Crystal record: Ag2Co2O3 (P21/c)

The starting structure is that of Na2Zn2O3 (P21/c), with Zn replaced by Co, and Na replaced by Ag.

VASP relaxed the atoms and the lattice in PBE+U, with PBE PAW potentials (O, Co, Ag), a 520 eV cutoff, Gaussian smearing of 0.05 eV, U = 3.32 eV on Co d and 4×4×2 k-points along the computed cell's own vectors. r2SCAN was run once at that geometry, with no U, from the same starting spins. The spins are collinear and spin–orbit coupling is left out, so no moment has an orbital part. An atom's moment is the part within a sphere round it, so the atoms' moments needn't add up to the cell's. In a test, such moments on V to Ni lay typically 0.2 to 0.4 μB from measured ordered moments. In a test, a search of spin orders like the one below ended with antiparallel spins for three in four known antiferromagnets, and with parallel ones for seven in eight ferromagnets.

Computing times, on virtual CPUs of a shared Intel Xeon server
Method | k-points | Work | Runs | Total CPU time
PBE+U (VASP) | 4×4×2 | 1 cell of 28 atoms, relaxed | 11 | 8.9 h
r2SCAN (VASP) | 4×4×2 | 1 cell of 28 atoms, fixed geometry | 1 | 2.2 h
A total includes any relaxation, mostly from another method's geometry, and further runs for band edges, spin states, other properties or references, whose cells and meshes can differ.

In a metal, r2SCAN tends to overstate moments. The PBE+U formation energy is against the pure elements, each relaxed by the same method but with no U on Co. It includes the fitted corrections of Wang et al. (2021) that the Materials Project uses: −0.687 eV for each O and −1.638 eV for each Co. In a test on known compounds, such values lay typically 0.05 eV per atom from measured enthalpies, and over 0.18 in one case of ten. It doesn't show whether the crystal is stable against other compounds.

The crystal is monoclinic (P21/c). Its 28-atom cell in POSCAR format:
Ag2Co2O3
1.0
2.7066 0 -4.9184
0 -6.065 0
-9.6302 0 -5.5456
O Co Ag
12 8 8
Direct
0.5 0.5 0
0.948 0.6061 0.8024
0.052 0.1061 0.6976
0.552 0.3939 0.6976
0 0 0
0.448 0.8939 0.8024
0 0.5 0.5
0.448 0.6061 0.3024
0.552 0.1061 0.1976
0.052 0.3939 0.1976
0.5 0 0.5
0.948 0.8939 0.3024
0.404 0.1103 0.6641
0.904 0.3897 0.6641
0.096 0.8897 0.8359
0.596 0.6103 0.8359
0.904 0.1103 0.1641
0.404 0.3897 0.1641
0.596 0.8897 0.3359
0.096 0.6103 0.3359
0.114 0.3473 0.921
0.614 0.1527 0.921
0.386 0.6527 0.579
0.886 0.8473 0.579
0.614 0.3473 0.421
0.114 0.1527 0.421
0.886 0.6527 0.079
0.386 0.8473 0.079

Spin moments in μB, in the same order of atoms:
PBE+U: 0.00 −0.03 0.03 −0.03 0.00 0.03 0.00 0.03 −0.03 0.03 0.00 −0.03 2.62 −2.62 2.62 −2.62 −2.62 2.62 −2.62 2.62 0.00 0.00 0.00 0.00 0.00 0.00 0.00 0.00
r2SCAN: 0.00 −0.05 0.05 −0.05 0.00 0.05 0.00 0.05 −0.05 0.05 0.00 −0.05 2.56 −2.56 2.56 −2.56 −2.56 2.56 −2.56 2.56 0.00 0.00 0.00 0.00 0.00 0.00 0.00 0.00

Property | Method and value
Net spin moment of the 28-atom cell | PBE+U gives 0.00 μB, r2SCAN gives 0.01 μB
Formation energy | PBE+U gives −0.756 eV/atom
Volume | PBE+U gives 13.51 Å³ per atom

In PBE+U the state given has antiparallel spins that cancel, and no gap or one of under 0.1 eV. Its spins started with sizes of 4 μB on Co. The cell was doubled to hold this order. The crystal was first relaxed from a start with parallel spins, and two other patterns of signs were then tried at that geometry. The lower lay 44 meV per atom of Co below the first state, so it was relaxed in its turn and is the one given. The first had parallel spins, with a net moment of 24.03 μB for this cell. An order that wasn't tried may lie lower. The relaxation kept the symmetry of the atoms and their starting spins. Any distortions of under 0.02 Å were then averaged out.